Computed properties of NbTaSi4 (Pmma)

This crystal was modelled from TiTaSi4 (Pmma; itself made from TiSi2 by substitution) by replacing Ti by Nb.

Structure relaxed by LDA in the program VASP. Also run on that structure: r2SCAN (VASP). Relaxed separately: the machine-learned potential SevenNet-0.

Computing times, on virtual CPUs of a shared server
Method | k-points | One run
LDA (VASP) | 9×9×2 | 3.7 min on 2 CPUs
r2SCAN (VASP) | 9×9×2 | 16 min on 2 CPUs
SevenNet-0 | n/a | under 1 s on 1 CPU
One run is the wall time to compute the 12-atom cell from scratch, at fixed geometry with those k-points, plus any analysis of its bands, orbitals and charges, which differs between methods.

The density of states is a broadened average over interpolated bands, and can be 20% or more from the value at the Fermi level itself.

Property | Method and value
Formation energy (eV/atom) | LDA gives −0.417, SevenNet-0 gives −0.480
Volume per atom (Å³) | LDA gives 14.58, SevenNet-0 gives 15.05
Bulk modulus (GPa) | SevenNet-0 gives 164
Density of states within 0.4 eV of E_F (states/eV per atom) | LDA gives 0.39, r2SCAN gives 0.35

It has no band gap in LDA, and the states at the Fermi level are mainly Nb d and Ta d.

At 0 K, SevenNet-0 finds no imaginary vibration in a supercell of 48 atoms.

Orthorhombic, Pmma (No. 51), with a = 3.541 Å, b = 3.513 Å, c = 14.065 Å
Si 2f (3/4, 1/2, 0.0582), 2f (1/4, 1/2, 0.2506), 2e (1/4, 0, 0.4422), 2e (3/4, 0, 0.2496)
Nb 2f (1/4, 1/2, 0.6098)
Ta 2e (1/4, 0, 0.1101)